Relaxed structures from a DFT study of N on As's site in InAs (F-43m)

They can include metastable forms and reference structures, such as a clean host or a free molecule. Learned potentials proposed many of the starting structures, and made any amorphous part.

A periodic cell (As26In27N), relaxed in r2SCAN+rVV10:
54
Lattice="9.1235 0 -9.1235 0 9.1235 -9.1235 9.1235 9.1235 0" pbc="T T T"
In 9.33 9.327 -18.042
In 11.965 11.958 -18.041
As 13.634 13.631 -16.755
N 10.641 10.645 -16.729
As 16.783 16.782 -16.741
In 11.957 9.332 -15.413
In 9.326 11.958 -15.406
In 9.122 6.095 -15.201
In 6.095 9.125 -15.201
In 15.192 12.175 -15.199
In 12.171 15.188 -15.2
As 10.659 7.658 -13.744
As 13.629 10.624 -13.743
As 7.654 10.661 -13.739
As 10.614 13.633 -13.738
As 16.729 13.682 -13.685
As 13.683 16.726 -13.689
In 6.084 6.087 -12.167
In 12.169 6.091 -12.166
In 9.12 9.121 -12.177
In 15.208 9.129 -12.164
In 12.171 12.178 -12.181
In 9.125 3.054 -12.143
In 3.052 9.125 -12.147
As 10.646 10.644 -10.661
As 10.676 4.509 -10.59
As 7.603 7.6 -10.646
As 13.678 7.615 -10.639
As 16.781 10.627 -10.587
As 4.512 10.665 -10.589
As 7.611 13.68 -10.638
As 13.688 13.684 -10.645
As 10.633 16.78 -10.588
In 6.101 3.055 -9.121
In 3.052 6.095 -9.126
In 9.123 6.069 -9.13
In 15.208 6.091 -9.125
In 6.077 9.125 -9.129
In 12.152 9.137 -9.113
In 9.136 12.155 -9.116
As 7.66 4.51 -7.577
As 10.645 7.588 -7.604
As 4.506 7.663 -7.591
As 7.593 10.646 -7.601
As 13.695 10.644 -7.607
As 10.644 13.692 -7.606
In 6.087 6.094 -6.085
In 9.14 9.139 -6.095
In 12.156 12.156 -6.091
As 4.555 4.559 -4.575
As 7.611 7.616 -4.572
As 10.644 10.645 -4.548
In 6.083 3.049 -3.042
In 9.123 6.094 -3.039

A periodic cell (As26In27N, charge +2), relaxed in r2SCAN+rVV10:
54
Lattice="9.1235 0 -9.1235 0 9.1235 -9.1235 9.1235 9.1235 0" pbc="T T T"
As 16.74 16.722 -16.734
As 12.866 12.828 -16.35
N 11.437 11.423 -16.291
In 12.173 9.543 -15.278
In 9.563 12.157 -15.278
In 12.067 15.121 -15.152
In 15.142 12.055 -15.131
As 10.663 7.784 -13.838
As 7.767 10.683 -13.846
As 16.644 13.735 -13.791
As 13.722 16.657 -13.804
As 13.698 10.668 -13.456
As 10.658 13.706 -13.462
In 6.075 6.102 -12.164
In 9.123 9.15 -12.192
In 9.031 15.193 -12.08
In 12.202 12.213 -11.95
As 10.529 4.586 -10.826
As 4.59 10.541 -10.831
As 7.613 7.618 -10.682
As 16.691 10.726 -10.685
As 10.724 16.69 -10.663
As 13.556 7.546 -10.638
As 10.619 10.623 -10.597
As 7.546 13.546 -10.617
As 13.758 13.76 -10.526
In 9.101 6.077 -9.161
In 6.079 9.121 -9.164
In 12.127 9.126 -9.066
In 6.144 3.099 -9.026
In 3.099 6.136 -9.01
In 9.137 12.129 -9.047
As 10.634 7.541 -7.607
As 7.556 10.626 -7.595
As 13.701 10.643 -7.632
As 10.66 13.689 -7.607
As 7.761 4.519 -7.529
As 4.54 7.756 -7.539
In 6.104 0.053 -6.103
In 0.06 6.092 -6.09
In 6.119 6.109 -6.114
In 9.097 9.079 -6.119
In 12.17 12.142 -6.119
As 4.561 4.573 -4.646
As 10.619 10.614 -4.644
As 7.598 7.593 -4.525
In 6.108 3.011 -3.22
In 2.991 6.118 -3.215
In 12.153 9.051 -3.212
In 9.052 12.156 -3.221
In 6.06 9.04 -2.979
In 2.929 2.938 -0.385
In 8.928 8.937 -0.317
In 6.226 6.235 -0.231

A periodic cell (As26In27N, charge -2), relaxed in r2SCAN+rVV10:
54
Lattice="9.1235 0 -9.1235 0 9.1235 -9.1235 9.1235 9.1235 0" pbc="T T T"
In 15.235 15.235 -18.206
In 9.381 9.349 -17.988
In 11.958 11.913 -18.035
As 13.626 13.638 -16.794
N 10.646 10.654 -16.724
As 16.789 16.797 -16.735
In 11.922 9.343 -15.452
In 9.335 11.912 -15.413
In 9.125 6.124 -15.172
In 6.119 9.135 -15.171
In 15.16 12.188 -15.207
In 12.174 15.162 -15.199
As 10.684 7.676 -13.723
As 13.627 10.598 -13.748
As 7.655 10.692 -13.715
As 10.58 13.639 -13.746
As 16.732 13.665 -13.682
As 13.676 16.719 -13.692
In 6.087 6.082 -12.161
In 12.145 6.104 -12.165
In 9.106 9.123 -12.184
In 15.22 9.176 -12.151
In 6.09 12.159 -12.157
In 12.167 12.187 -12.214
In 9.141 3.07 -12.103
In 3.075 9.135 -12.124
In 9.167 15.234 -12.138
As 10.647 10.652 -10.66
As 10.72 4.517 -10.568
As 7.62 7.587 -10.631
As 13.7 7.613 -10.64
As 16.802 10.608 -10.566
As 4.534 10.693 -10.59
As 7.609 13.705 -10.641
As 13.689 13.665 -10.64
As 10.634 16.795 -10.58
In 6.142 3.07 -9.105
In 9.128 6.037 -9.119
In 3.075 6.122 -9.122
In 6.067 9.123 -9.143
In 12.168 9.138 -9.117
In 9.131 12.176 -9.117
As 10.649 7.593 -7.599
As 4.528 7.674 -7.565
As 7.591 10.651 -7.6
As 13.706 10.652 -7.596
As 10.65 13.71 -7.597
As 7.68 4.516 -7.527
In 3.05 3.056 -6.072
In 6.082 6.102 -6.101
In 9.132 9.138 -6.077
As 4.572 4.581 -4.551
As 7.607 7.612 -4.547
As 10.651 10.652 -4.538

A periodic cell (As26In27N, charge -1, atomic moments summing to 0.6 μB), relaxed in r2SCAN+rVV10:
54
Lattice="9.1235 0 -9.1235 0 9.1235 -9.1235 9.1235 9.1235 0" pbc="T T T"
In 15.216 15.22 -18.234
In 9.353 9.329 -18.017
In 11.962 11.918 -18.043
As 13.626 13.627 -16.782
N 10.646 10.634 -16.727
As 16.782 16.78 -16.741
In 11.94 9.326 -15.432
In 9.328 11.918 -15.412
In 9.119 6.104 -15.184
In 6.107 9.12 -15.184
In 15.172 12.179 -15.208
In 12.171 15.166 -15.203
As 13.623 10.608 -13.751
As 10.666 7.664 -13.733
As 7.653 10.668 -13.723
As 10.589 13.63 -13.748
As 16.729 13.666 -13.683
As 13.68 16.71 -13.691
In 6.087 6.078 -12.161
In 12.154 6.098 -12.167
In 9.112 9.118 -12.172
In 15.21 9.154 -12.163
In 6.085 12.163 -12.165
In 12.163 12.181 -12.204
In 9.138 15.221 -12.156
In 9.135 3.059 -12.121
In 3.065 9.12 -12.138
As 10.647 10.647 -10.658
As 10.703 4.507 -10.578
As 7.616 7.581 -10.633
As 13.687 7.613 -10.643
As 16.791 10.613 -10.579
As 4.528 10.669 -10.595
As 7.608 13.687 -10.641
As 13.686 13.666 -10.644
As 10.63 16.78 -10.588
In 6.121 3.056 -9.114
In 9.131 6.04 -9.117
In 3.064 6.104 -9.129
In 6.077 9.118 -9.135
In 12.162 9.137 -9.114
In 9.136 12.166 -9.115
As 10.648 7.589 -7.6
As 4.516 7.664 -7.581
As 7.593 10.647 -7.602
As 13.702 10.643 -7.597
As 10.648 13.702 -7.6
As 7.669 4.503 -7.547
In 3.041 3.042 -6.082
In 6.083 6.096 -6.095
In 9.137 9.138 -6.085
As 4.562 4.57 -4.563
As 7.605 7.613 -4.562
As 10.65 10.645 -4.541

A periodic cell (As26In27N, charge +1, atomic moments summing to 0.6 μB), relaxed in r2SCAN+rVV10:
54
Lattice="9.1235 0 -9.1235 0 9.1235 -9.1235 9.1235 9.1235 0" pbc="T T T"
As 17.04 17.023 -16.764
As 12.772 12.763 -16.493
N 11.387 11.396 -16.125
In 12.153 9.47 -15.208
In 15.062 12.07 -15.221
In 9.472 12.157 -15.184
As 16.625 13.743 -13.897
As 13.755 16.626 -13.931
As 10.691 7.726 -13.728
As 7.71 10.711 -13.715
As 13.715 10.654 -13.47
As 10.679 13.731 -13.478
In 15.204 15.22 -12.236
In 9.123 9.135 -12.146
In 12.205 12.201 -11.982
As 10.545 4.473 -10.757
As 4.483 10.52 -10.774
As 10.696 16.689 -10.753
As 7.591 7.582 -10.682
As 16.69 10.696 -10.74
As 13.624 7.537 -10.58
As 10.633 10.632 -10.584
As 7.541 13.605 -10.56
As 13.764 13.765 -10.576
In 9.1 6.026 -9.181
In 6.049 9.108 -9.184
In 6.158 3.082 -9.102
In 3.067 6.155 -9.107
In 12.155 9.132 -9.059
In 9.143 12.143 -9.034
As 10.61 7.549 -7.643
As 4.499 7.732 -7.561
As 7.539 10.618 -7.62
As 13.72 10.671 -7.631
As 10.679 13.715 -7.615
As 7.728 4.499 -7.533
In 6.175 0.09 -6.128
In 12.063 5.953 -6.131
In 0.073 6.149 -6.113
In 6.082 6.096 -6.13
In 9.097 9.095 -6.125
In 12.153 12.139 -6.109
As 4.551 4.563 -4.621
As 7.587 7.577 -4.566
As 10.615 10.612 -4.624
In 12.206 8.984 -3.276
In 8.995 12.202 -3.248
In 6.02 3.037 -3.08
In 3.021 6.043 -3.087
In 9.016 6.064 -2.98
In 6.069 9.022 -2.995
In 2.416 2.399 -0.254
In 0.276 0.271 -0.239
In 6.483 6.482 -0.176

A periodic cell (As63In64N), relaxed in r2SCAN+rVV10:
128
Lattice="-12.1647 0 12.1647 0 12.1647 12.1647 -12.1647 12.1647 0" pbc="T T T"
In -6.078 6.085 0.008
In -12.172 9.134 3.046
In -15.194 12.157 3.047
As -10.638 10.716 4.487
As -13.615 13.693 4.488
As -4.558 4.557 4.558
As -7.607 7.607 4.557
In -9.129 9.16 6.046
In -15.169 15.201 6.047
In -12.158 6.085 6.087
In -6.081 6.085 6.083
In -15.204 9.124 6.083
In -3.041 9.127 6.086
In -18.243 12.169 6.088
In -12.17 12.16 6.068
As -7.605 4.557 7.607
As -10.629 7.604 7.604
As -4.561 7.605 7.604
As -13.683 10.645 7.603
As -7.607 10.65 7.6
As -16.724 13.699 7.605
As -10.643 13.686 7.589
As -13.681 16.724 7.601
In -12.169 3.048 9.141
In -15.204 6.083 9.126
In -3.041 6.087 9.125
In -18.246 9.124 9.126
In -12.159 9.122 9.123
In -6.08 9.126 9.124
In -21.281 12.158 9.139
In -15.206 12.17 9.123
In -9.129 12.172 9.121
In -12.158 15.201 9.121
In -6.079 15.203 9.123
In -9.126 18.249 9.123
In -9.124 6.048 9.16
In -18.282 15.2 9.161
As -13.682 7.602 10.648
As -16.726 10.646 10.647
As -10.643 10.646 10.646
As -13.683 13.687 10.647
As -7.603 13.686 10.645
As -10.643 16.726 10.646
As -10.629 4.49 10.717
As -7.605 7.602 10.65
As -4.557 10.65 10.652
As -19.84 13.694 10.719
As -16.728 16.724 10.65
As -13.679 19.772 10.651
In -15.19 3.048 12.162
In -12.168 6.066 12.161
In -21.282 9.134 12.159
In -15.206 9.122 12.171
In -9.129 9.121 12.173
In -18.258 12.161 12.161
In -12.164 12.165 12.166
In -6.079 12.172 12.171
In -15.208 15.202 12.172
In -9.122 15.207 12.167
In -18.283 18.211 12.171
In -12.159 18.249 12.171
In -15.17 21.324 12.173
In -24.116 12.377 12.378
In -21.503 14.988 12.378
As -13.612 4.489 13.699
As -16.725 7.604 13.701
As -10.642 7.588 13.688
As -13.683 10.646 13.687
As -7.602 10.645 13.686
As -19.841 10.717 13.693
N -22.81 13.681 13.685
As -16.738 13.687 13.689
As -10.643 13.685 13.687
As -4.546 13.685 13.687
As -19.841 16.65 13.671
As -13.683 16.726 13.688
As -7.601 16.728 13.688
As -16.727 19.766 13.673
As -10.643 19.78 13.686
As -13.612 22.881 13.678
In -21.504 12.376 14.991
In -24.118 14.988 14.992
In -15.169 6.048 15.205
In -12.157 9.121 15.201
In -6.082 9.12 15.204
In -18.282 9.161 15.201
In -15.206 12.172 15.203
In -9.121 12.165 15.208
In -18.264 15.212 15.212
In -12.163 15.206 15.209
In -6.078 15.2 15.202
In -21.284 18.226 15.211
In -15.207 18.249 15.203
In -9.128 18.25 15.202
As -13.68 7.603 16.725
As -10.643 10.645 16.728
As -16.729 10.651 16.724
As -19.843 13.673 16.652
As -13.682 13.686 16.73
As -7.6 13.685 16.73
As -22.825 16.651 16.653
As -16.727 16.724 16.726
As -10.642 16.727 16.73
As -19.771 19.763 16.725
As -13.683 19.767 16.729
As -16.727 22.809 16.728
In -18.284 12.172 18.211
In -21.284 15.213 18.231
In -24.325 18.212 18.212
In -18.247 18.247 18.247
In -21.291 21.285 18.25
In -12.156 12.171 18.253
In -15.207 15.203 18.251
In -9.128 15.2 18.253
As -13.678 10.651 19.774
As -16.727 13.673 19.768
As -10.642 13.686 19.786
As -19.769 16.725 19.767
As -13.682 16.727 19.77
As -22.821 19.766 19.768
As -16.726 19.768 19.769
As -19.766 22.809 19.77
In -15.171 12.171 21.325
In -24.321 21.324 21.325
As -16.725 16.727 22.813
As -19.766 19.767 22.812
As -13.612 13.676 22.883
As -22.816 22.881 22.884

A periodic cell (As26In27N), relaxed in HSE06:
54
Lattice="9.1235 0 -9.1235 0 9.1235 -9.1235 9.1235 9.1235 0" pbc="T T T"
In 9.332 9.331 -18.04
In 11.961 11.958 -18.041
N 10.646 10.642 -16.726
As 13.632 13.631 -16.743
As 16.784 16.783 -16.734
In 11.96 9.33 -15.412
In 9.329 11.959 -15.411
In 9.119 6.09 -15.202
In 6.091 9.122 -15.201
In 15.197 12.173 -15.203
In 12.168 15.193 -15.202
As 10.652 7.657 -13.744
As 13.631 10.636 -13.742
As 7.656 10.657 -13.743
As 10.626 13.632 -13.74
As 16.726 13.684 -13.685
As 13.685 16.723 -13.687
In 9.123 3.051 -12.152
In 6.085 6.087 -12.165
In 12.168 6.091 -12.165
In 3.05 9.121 -12.154
In 9.119 9.121 -12.177
In 15.208 9.134 -12.164
In 12.168 12.174 -12.177
As 10.643 10.644 -10.653
As 10.664 4.509 -10.592
As 7.605 7.601 -10.644
As 13.683 7.613 -10.641
As 16.783 10.636 -10.588
As 4.509 10.658 -10.59
As 7.609 13.687 -10.64
As 13.687 13.685 -10.647
As 10.638 16.783 -10.587
In 6.095 3.05 -9.126
In 3.049 6.091 -9.129
In 9.124 6.07 -9.127
In 15.207 6.09 -9.121
In 6.076 9.123 -9.129
In 12.158 9.136 -9.116
In 9.132 12.161 -9.118
As 7.656 4.508 -7.587
As 10.645 7.597 -7.604
As 4.506 7.659 -7.597
As 7.599 10.645 -7.604
As 13.692 10.646 -7.604
As 10.646 13.691 -7.605
In 6.086 6.092 -6.083
In 9.137 9.136 -6.09
In 12.159 12.16 -6.088
As 4.558 4.562 -4.569
As 7.609 7.615 -4.565
As 10.646 10.645 -4.553
In 6.085 3.048 -3.042
In 9.127 6.092 -3.041

A periodic cell (As26In27N, charge +2), relaxed in HSE06:
54
Lattice="9.1235 0 -9.1235 0 9.1235 -9.1235 9.1235 9.1235 0" pbc="T T T"
As 16.738 16.721 -16.716
N 11.426 11.418 -16.273
As 12.853 12.82 -16.322
In 12.18 9.543 -15.273
In 9.557 12.17 -15.275
In 15.144 12.044 -15.124
In 12.054 15.123 -15.143
As 10.671 7.783 -13.838
As 7.769 10.686 -13.848
As 16.646 13.728 -13.786
As 13.717 16.655 -13.796
As 13.704 10.658 -13.453
As 10.653 13.709 -13.456
In 6.082 6.103 -12.164
In 9.127 9.149 -12.199
In 12.203 12.209 -11.958
As 10.538 4.584 -10.815
As 4.588 10.547 -10.818
As 7.618 7.623 -10.684
As 16.689 10.732 -10.688
As 10.732 16.688 -10.671
As 13.546 7.561 -10.649
As 10.621 10.623 -10.6
As 7.556 13.539 -10.629
As 13.756 13.759 -10.536
In 9.097 6.074 -9.164
In 6.077 9.116 -9.165
In 12.123 9.128 -9.059
In 6.139 3.102 -9.029
In 3.102 6.134 -9.015
In 9.138 12.124 -9.044
As 10.628 7.538 -7.607
As 7.552 10.621 -7.596
As 13.703 10.646 -7.627
As 10.66 13.693 -7.607
As 7.756 4.52 -7.531
As 4.535 7.756 -7.539
In 6.098 0.054 -6.092
In 0.063 6.088 -6.08
In 6.118 6.112 -6.117
In 9.095 9.079 -6.119
In 12.169 12.145 -6.118
As 4.566 4.575 -4.649
As 10.619 10.616 -4.645
As 7.599 7.593 -4.529
In 6.104 3.006 -3.222
In 2.991 6.113 -3.216
In 12.157 9.061 -3.209
In 9.06 12.159 -3.214
In 9.031 6.077 -2.956
In 6.071 9.038 -2.977
In 2.932 2.939 -0.363
In 8.881 8.888 -0.358
In 6.276 6.286 -0.292

A periodic cell (As26In27N, charge -2), relaxed in HSE06:
54
Lattice="9.1235 0 -9.1235 0 9.1235 -9.1235 9.1235 9.1235 0" pbc="T T T"
In 15.228 15.232 -18.207
In 9.38 9.35 -17.987
In 11.953 11.905 -18.029
As 13.629 13.638 -16.78
N 10.648 10.645 -16.722
As 16.784 16.793 -16.732
In 11.922 9.342 -15.452
In 9.34 11.904 -15.42
In 9.122 6.119 -15.177
In 6.115 9.132 -15.174
In 15.166 12.184 -15.208
In 12.17 15.166 -15.202
As 10.676 7.67 -13.723
As 13.63 10.612 -13.743
As 7.653 10.686 -13.714
As 10.591 13.639 -13.744
As 16.731 13.669 -13.679
As 13.68 16.717 -13.69
In 6.088 6.083 -12.159
In 12.144 6.103 -12.166
In 9.111 9.125 -12.182
In 15.217 9.175 -12.155
In 6.09 12.157 -12.157
In 12.165 12.185 -12.208
In 9.139 3.066 -12.108
In 3.073 9.131 -12.128
In 9.165 15.231 -12.145
As 10.711 4.519 -10.572
As 7.621 7.592 -10.629
As 13.7 7.615 -10.642
As 16.797 10.615 -10.572
As 4.535 10.685 -10.593
As 10.647 10.653 -10.65
As 7.607 13.709 -10.641
As 13.691 13.668 -10.64
As 10.636 16.793 -10.584
In 6.138 3.065 -9.107
In 9.132 6.042 -9.115
In 3.07 6.119 -9.126
In 6.069 9.125 -9.137
In 12.174 9.138 -9.117
In 9.131 12.184 -9.119
As 10.65 7.604 -7.598
As 4.527 7.67 -7.574
As 7.601 10.653 -7.601
As 13.704 10.655 -7.591
As 10.653 13.71 -7.594
As 7.675 4.518 -7.537
In 3.053 3.059 -6.069
In 6.081 6.103 -6.103
In 9.132 9.138 -6.072
As 4.574 4.584 -4.549
As 7.606 7.614 -4.547
As 10.655 10.654 -4.539

A periodic cell (As26In27N, charge -1, net moment 1 μB), relaxed in HSE06:
54
Lattice="9.1235 0 -9.1235 0 9.1235 -9.1235 9.1235 9.1235 0" pbc="T T T"
In 15.215 15.218 -18.231
In 9.353 9.331 -18.017
In 11.956 11.917 -18.036
As 13.628 13.629 -16.768
N 10.646 10.628 -16.727
As 16.781 16.781 -16.735
In 11.941 9.329 -15.432
In 9.334 11.918 -15.418
In 9.118 6.099 -15.189
In 6.103 9.119 -15.186
In 15.179 12.176 -15.209
In 12.168 15.171 -15.204
As 10.662 7.658 -13.733
As 13.629 10.62 -13.744
As 7.653 10.665 -13.727
As 10.602 13.63 -13.745
As 16.728 13.67 -13.682
As 13.682 16.71 -13.689
In 6.088 6.078 -12.161
In 12.155 6.094 -12.166
In 9.114 9.119 -12.176
In 15.21 9.152 -12.162
In 6.086 12.157 -12.163
In 12.163 12.177 -12.195
In 9.142 15.219 -12.158
In 9.132 3.054 -12.129
In 3.063 9.119 -12.143
As 10.645 10.645 -10.651
As 10.691 4.508 -10.582
As 7.615 7.588 -10.633
As 13.689 7.612 -10.643
As 16.788 10.621 -10.582
As 4.523 10.665 -10.594
As 7.606 13.693 -10.643
As 13.688 13.67 -10.644
As 10.636 16.781 -10.59
In 6.116 3.053 -9.116
In 9.131 6.047 -9.117
In 3.059 6.099 -9.13
In 6.075 9.12 -9.134
In 12.165 9.134 -9.115
In 9.131 12.17 -9.119
As 7.665 4.506 -7.559
As 10.648 7.596 -7.6
As 4.516 7.659 -7.588
As 7.601 10.645 -7.603
As 13.7 10.645 -7.596
As 10.649 13.697 -7.599
In 3.045 3.043 -6.078
In 6.082 6.093 -6.094
In 9.136 9.135 -6.081
As 4.566 4.569 -4.559
As 7.606 7.612 -4.559
As 10.652 10.646 -4.545

A periodic cell (As26In27N, charge +1, net moment 1 μB), relaxed in HSE06:
54
Lattice="9.1235 0 -9.1235 0 9.1235 -9.1235 9.1235 9.1235 0" pbc="T T T"
As 17.025 17.009 -16.761
As 12.761 12.754 -16.472
N 11.38 11.386 -16.116
In 12.159 9.467 -15.206
In 15.064 12.067 -15.216
In 9.47 12.162 -15.188
As 16.629 13.738 -13.89
As 13.748 16.632 -13.918
As 10.698 7.725 -13.731
As 7.714 10.71 -13.721
As 13.718 10.651 -13.472
As 10.674 13.729 -13.478
In 9.126 9.134 -12.152
In 15.204 15.219 -12.237
In 12.206 12.2 -11.987
As 4.484 10.525 -10.764
As 10.704 16.695 -10.75
As 10.546 4.475 -10.748
As 7.592 7.586 -10.687
As 16.693 10.704 -10.741
As 13.618 7.548 -10.593
As 10.634 10.633 -10.585
As 7.549 13.604 -10.575
As 13.763 13.762 -10.578
In 9.095 6.028 -9.182
In 6.046 9.103 -9.183
In 6.155 3.08 -9.099
In 3.071 6.154 -9.104
In 12.153 9.13 -9.054
In 9.14 12.143 -9.036
As 10.612 7.54 -7.639
As 4.499 7.731 -7.558
As 7.535 10.616 -7.621
As 13.72 10.669 -7.626
As 10.677 13.717 -7.615
As 7.726 4.499 -7.537
In 6.171 0.087 -6.123
In 12.064 5.95 -6.12
In 0.074 6.148 -6.109
In 6.081 6.093 -6.132
In 9.096 9.092 -6.129
In 12.155 12.144 -6.11
As 4.553 4.566 -4.619
As 7.584 7.577 -4.569
As 10.616 10.613 -4.632
In 12.206 8.997 -3.268
In 9.008 12.203 -3.244
In 6.021 3.032 -3.084
In 3.018 6.04 -3.086
In 9.022 6.071 -2.983
In 6.075 9.026 -2.996
In 0.254 0.252 -0.245
In 2.425 2.411 -0.243
In 6.5 6.501 -0.224

A periodic cell (As26In27N), relaxed in DD-RSH-CAM:
54
Lattice="9.1235 0 -9.1235 0 9.1235 -9.1235 9.1235 9.1235 0" pbc="T T T"
In 9.336 9.335 -18.036
In 11.956 11.953 -18.035
N 10.645 10.641 -16.726
As 13.63 13.629 -16.748
As 16.786 16.785 -16.738
In 11.956 9.335 -15.416
In 9.335 11.953 -15.417
In 9.119 6.092 -15.202
In 6.093 9.122 -15.201
In 15.195 12.174 -15.203
In 12.168 15.19 -15.202
As 10.656 7.659 -13.746
As 13.629 10.632 -13.744
As 7.658 10.662 -13.745
As 10.621 13.63 -13.742
As 16.727 13.684 -13.685
As 13.684 16.724 -13.688
In 6.084 6.086 -12.165
In 12.167 6.09 -12.166
In 3.05 9.121 -12.152
In 9.119 9.121 -12.179
In 15.208 9.135 -12.164
In 12.169 12.175 -12.179
In 9.123 3.052 -12.149
As 10.643 10.645 -10.655
As 10.669 4.507 -10.59
As 7.606 7.601 -10.644
As 13.683 7.613 -10.641
As 16.785 10.632 -10.586
As 4.507 10.663 -10.588
As 7.609 13.687 -10.64
As 13.687 13.684 -10.646
As 10.634 16.785 -10.585
In 6.097 3.051 -9.126
In 3.049 6.093 -9.129
In 9.123 6.068 -9.127
In 15.207 6.089 -9.12
In 6.074 9.123 -9.129
In 12.157 9.136 -9.116
In 9.132 12.161 -9.118
As 7.659 4.507 -7.582
As 10.645 7.595 -7.604
As 4.504 7.662 -7.593
As 7.598 10.645 -7.604
As 13.694 10.646 -7.604
As 10.646 13.692 -7.605
In 6.086 6.092 -6.084
In 9.137 9.136 -6.09
In 12.159 12.159 -6.088
As 4.558 4.562 -4.57
As 7.609 7.615 -4.565
As 10.646 10.646 -4.551
In 6.084 3.047 -3.042
In 9.128 6.092 -3.041

A periodic cell (As26In27N, charge +2), relaxed in DD-RSH-CAM:
54
Lattice="9.1235 0 -9.1235 0 9.1235 -9.1235 9.1235 9.1235 0" pbc="T T T"
As 16.739 16.72 -16.717
N 11.426 11.416 -16.288
As 12.85 12.815 -16.329
In 12.172 9.55 -15.28
In 9.566 12.161 -15.282
In 12.064 15.121 -15.151
In 15.143 12.053 -15.131
As 7.774 10.69 -13.854
As 10.672 7.789 -13.843
As 16.645 13.733 -13.789
As 13.721 16.655 -13.801
As 13.704 10.66 -13.455
As 10.653 13.709 -13.459
In 6.081 6.103 -12.163
In 9.125 9.149 -12.2
In 9.028 15.198 -12.075
In 12.204 12.21 -11.955
As 10.533 4.587 -10.819
As 4.591 10.544 -10.822
As 7.619 7.623 -10.683
As 16.693 10.734 -10.684
As 10.733 16.691 -10.666
As 13.544 7.551 -10.643
As 10.62 10.621 -10.601
As 7.547 13.536 -10.622
As 13.758 13.761 -10.532
In 9.096 6.073 -9.162
In 6.077 9.115 -9.163
In 12.123 9.128 -9.06
In 6.143 3.103 -9.026
In 3.103 6.137 -9.011
In 9.138 12.124 -9.044
As 10.631 7.536 -7.608
As 7.55 10.623 -7.597
As 13.704 10.646 -7.628
As 10.661 13.692 -7.607
As 7.762 4.516 -7.524
As 4.532 7.762 -7.532
In 6.101 0.055 -6.094
In 0.065 6.09 -6.081
In 6.119 6.112 -6.122
In 9.095 9.078 -6.122
In 12.17 12.145 -6.117
As 4.567 4.577 -4.65
As 10.618 10.616 -4.645
As 7.598 7.593 -4.53
In 6.106 3.005 -3.226
In 2.988 6.114 -3.22
In 12.158 9.058 -3.211
In 9.057 12.161 -3.218
In 6.069 9.036 -2.972
In 2.924 2.932 -0.372
In 6.249 6.26 -0.26
In 8.902 8.909 -0.335

A periodic cell (As26In27N, charge -2), relaxed in DD-RSH-CAM:
54
Lattice="9.1235 0 -9.1235 0 9.1235 -9.1235 9.1235 9.1235 0" pbc="T T T"
In 15.228 15.232 -18.206
In 9.384 9.355 -17.983
In 11.947 11.899 -18.023
As 13.627 13.636 -16.788
N 10.649 10.644 -16.722
As 16.787 16.796 -16.737
In 11.918 9.348 -15.456
In 9.346 11.899 -15.426
In 9.122 6.122 -15.176
In 6.117 9.132 -15.174
In 15.162 12.185 -15.208
In 12.17 15.161 -15.203
As 10.681 7.673 -13.725
As 13.629 10.606 -13.744
As 7.656 10.692 -13.717
As 10.584 13.636 -13.746
As 16.732 13.668 -13.68
As 13.678 16.718 -13.691
In 6.088 6.082 -12.159
In 12.143 6.104 -12.165
In 9.111 9.126 -12.184
In 15.217 9.175 -12.155
In 6.09 12.157 -12.157
In 12.165 12.185 -12.212
In 9.139 3.066 -12.104
In 3.073 9.132 -12.126
In 9.167 15.231 -12.144
As 10.648 10.654 -10.652
As 10.718 4.516 -10.57
As 7.622 7.592 -10.628
As 13.701 7.615 -10.642
As 16.799 10.61 -10.571
As 4.532 10.691 -10.59
As 7.608 13.71 -10.641
As 13.691 13.667 -10.639
As 10.631 16.795 -10.582
In 6.141 3.066 -9.107
In 9.133 6.038 -9.114
In 3.071 6.121 -9.127
In 6.066 9.125 -9.137
In 12.174 9.138 -9.117
In 9.131 12.183 -9.119
As 10.65 7.602 -7.598
As 4.524 7.673 -7.569
As 7.6 10.654 -7.601
As 13.706 10.656 -7.592
As 10.653 13.712 -7.594
As 7.677 4.515 -7.529
In 3.052 3.059 -6.069
In 6.081 6.103 -6.103
In 9.131 9.137 -6.072
As 4.574 4.584 -4.549
As 7.606 7.614 -4.546
As 10.654 10.655 -4.538

A periodic cell (As26In27N, charge -1, net moment 1 μB), relaxed in DD-RSH-CAM:
54
Lattice="9.1235 0 -9.1235 0 9.1235 -9.1235 9.1235 9.1235 0" pbc="T T T"
In 15.215 15.218 -18.23
In 9.357 9.335 -18.013
In 11.951 11.912 -18.031
As 13.626 13.627 -16.775
N 10.646 10.627 -16.727
As 16.783 16.783 -16.739
In 11.936 9.334 -15.437
In 9.339 11.913 -15.423
In 9.117 6.101 -15.189
In 6.105 9.119 -15.186
In 15.176 12.176 -15.209
In 12.168 15.167 -15.205
As 10.666 7.661 -13.735
As 13.627 10.615 -13.747
As 7.655 10.67 -13.729
As 10.596 13.628 -13.747
As 16.728 13.669 -13.683
As 13.681 16.711 -13.69
In 6.087 6.078 -12.161
In 12.154 6.094 -12.166
In 9.114 9.119 -12.178
In 15.21 9.153 -12.162
In 6.086 12.157 -12.163
In 12.162 12.177 -12.199
In 9.143 15.219 -12.158
In 9.132 3.055 -12.125
In 3.063 9.119 -12.141
As 10.646 10.646 -10.653
As 10.697 4.505 -10.579
As 7.616 7.587 -10.633
As 13.69 7.613 -10.643
As 16.79 10.616 -10.58
As 4.521 10.67 -10.592
As 7.606 13.693 -10.643
As 13.688 13.668 -10.644
As 10.631 16.783 -10.588
In 6.119 3.053 -9.116
In 9.131 6.043 -9.117
In 3.059 6.101 -9.131
In 6.073 9.12 -9.133
In 12.165 9.134 -9.115
In 9.132 12.17 -9.118
As 7.668 4.504 -7.553
As 10.648 7.594 -7.6
As 4.514 7.661 -7.583
As 7.599 10.646 -7.603
As 13.701 10.646 -7.596
As 10.649 13.699 -7.598
In 3.044 3.043 -6.079
In 6.083 6.094 -6.095
In 9.136 9.135 -6.081
As 4.566 4.569 -4.559
As 7.606 7.612 -4.559
As 10.652 10.646 -4.543
